Crystal record: Ga4P2AsSb (P-42m)

Ga4P2AsSb was modelled from In4P2AsSb (P-42m; itself made from In2PAs by substitution) by replacing In by Ga.

How was it computed?
Structure relaxed by PBE in the program VASP. Also run on that structure: the hybrid HSE06 (PySCF) and PBE+SOC (GPAW).

Computing times, on virtual CPUs of a shared server
Method | k-points | One run
PBE (VASP) | 4×4×4 | not given
PBE+SOC (GPAW) | 4×4×4 | 95 s on 2 CPUs
r2SCAN (GPAW) | 4×4×4 | 97 s on 2 CPUs
HSE06 (PySCF) | 2×2×2 | not given
One run is the wall time to compute the 8-atom cell from scratch, at fixed geometry with those k-points, plus any analysis of its bands, orbitals and charges, which differs between methods.

The formation energy's elemental references include orthorhombic P. The hardness isn't simulated, but is estimated as 0.151 times the shear modulus, by Teter's empirical rule. In tests on known covalent crystals, that was typically within 20% of the measured hardness, and at times 50% off. It leaves out the hardening of real samples by alloying, dopants and other defects.

Where are the atoms?
Tetragonal, P-42m (No. 111), with a = 5.738 Å, c = 5.755 Å
P 2f (0, 1/2, 1/2)
As 1d (1/2, 1/2, 0)
Ga 4n (0.258, 0.258, 0.267)
Sb 1a (0, 0, 0)

Ga has 1 As at 2.50, 2 P at 2.43 and 1 Sb at 2.60 Å.

What does the calculation predict?
Property | Method and value
Band gap (eV) | PBE gives 0.17, HSE06 gives 0.80, PBE+SOC gives 0.07
Formation energy (eV/atom) | PBE gives −0.284
Volume per atom (Å³) | PBE gives 23.68
Bulk modulus (GPa) | PBE gives 63
Vickers hardness estimate (GPa) | PBE gives 6.2
Shear modulus (GPa) | PBE gives 41

The PBE gap is so narrow that the bands may be crossed or inverted. The tight-binding model GFN1-xTB disagrees on the Vickers hardness estimate, giving 4.5 GPa.

What is known of its stability?
At 0 K, PBE finds no imaginary vibration at the zone centre.